Relaxed structures: AlB2As3

In AlB2As3, every Al atom was replaced by Ga or In. Each began in the structure of AlB2As3, and the atoms and the lattice relaxed within its symmetry.

AlB2As3 (P3m1), relaxed in LDA (GPAW):
{"group": "P3m1", "cell": {"a": 3.534, "c": 8.935}, "sites": [["Al", "1a", 0, 0, 0.4206], ["As", "1a", 0, 0, 0.6946], ["As", "1b", "1/3", "2/3", 0.9978], ["As", "1c", "2/3", "1/3", 0.2995], ["B", "1b", "1/3", "2/3", 0.7678], ["B", "1c", "2/3", "1/3", 0.0696]]}

GaB2As3 (P3m1), relaxed in PBEsol (VASP):
{"group": "P3m1", "cell": {"a": 3.57, "c": 8.927}, "sites": [["As", "1a", 0, 0, 0.6926], ["As", "1b", "1/3", "2/3", 0.998], ["As", "1c", "2/3", "1/3", 0.3022], ["B", "1b", "1/3", "2/3", 0.7657], ["B", "1c", "2/3", "1/3", 0.0709], ["Ga", "1a", 0, 0, 0.4206]]}

GaB2As3 (P3m1), relaxed in LDA (GPAW):
{"group": "P3m1", "cell": {"a": 3.543, "c": 8.882}, "sites": [["As", "1a", 0, 0, 0.6938], ["As", "1b", "1/3", "2/3", 0.9978], ["As", "1c", "2/3", "1/3", 0.3006], ["B", "1b", "1/3", "2/3", 0.7661], ["B", "1c", "2/3", "1/3", 0.0703], ["Ga", "1a", 0, 0, 0.4214]]}

InB2As3 (P3m1), unstable to distortion according to a learned potential, relaxed in r2SCAN (VASP):
{"group": "P3m1", "cell": {"a": 3.289, "c": 11.86}, "sites": [["As", "1a", 0, 0, 0.7361], ["As", "1b", "1/3", "2/3", 0.9723], ["As", "1c", "2/3", "1/3", 0.2067], ["B", "1b", "1/3", "2/3", 0.7984], ["B", "1c", "2/3", "1/3", 0.0359], ["In", "1a", 0, 0, 0.5005]]}

InB2As3 (P3m1), unstable to distortion according to a learned potential, relaxed in PBEsol (VASP):
{"group": "P3m1", "cell": {"a": 3.291, "c": 11.329}, "sites": [["As", "1a", 0, 0, 0.7315], ["As", "1b", "1/3", "2/3", 0.9771], ["As", "1c", "2/3", "1/3", 0.2213], ["B", "1b", "1/3", "2/3", 0.794], ["B", "1c", "2/3", "1/3", 0.0416], ["In", "1a", 0, 0, 0.4845]]}

InB2As3 (P3m1), unstable to distortion according to a learned potential, relaxed in LDA (GPAW):
{"group": "P3m1", "cell": {"a": 3.263, "c": 11.158}, "sites": [["As", "1a", 0, 0, 0.7303], ["As", "1b", "1/3", "2/3", 0.9777], ["As", "1c", "2/3", "1/3", 0.2239], ["B", "1b", "1/3", "2/3", 0.793], ["B", "1c", "2/3", "1/3", 0.0424], ["In", "1a", 0, 0, 0.4828]]}

GaB2As3 (P3m1), held on the lattice of AlB2As3, relaxed in r2SCAN (VASP):
{"group": "P3m1", "cell": {"a": 3.581, "c": 8.991}, "sites": [["As", "1a", 0, 0, 0.6916], ["As", "1b", "1/3", "2/3", 0.9979], ["As", "1c", "2/3", "1/3", 0.3029], ["B", "1b", "1/3", "2/3", 0.7661], ["B", "1c", "2/3", "1/3", 0.0719], ["Ga", "1a", 0, 0, 0.4196]]}

GaB2As3 (P3m1), held on the lattice of AlB2As3, relaxed in PBEsol (VASP):
{"group": "P3m1", "cell": {"a": 3.563, "c": 9.007}, "sites": [["As", "1a", 0, 0, 0.6926], ["As", "1b", "1/3", "2/3", 0.9978], ["As", "1c", "2/3", "1/3", 0.3015], ["B", "1b", "1/3", "2/3", 0.7662], ["B", "1c", "2/3", "1/3", 0.0711], ["Ga", "1a", 0, 0, 0.4209]]}

GaB2As3 (P3m1), held on the lattice of AlB2As3, relaxed in LDA (GPAW):
{"group": "P3m1", "cell": {"a": 3.532, "c": 8.94}, "sites": [["As", "1a", 0, 0, 0.6937], ["As", "1b", "1/3", "2/3", 0.9975], ["As", "1c", "2/3", "1/3", 0.2999], ["B", "1b", "1/3", "2/3", 0.7666], ["B", "1c", "2/3", "1/3", 0.0704], ["Ga", "1a", 0, 0, 0.4219]]}
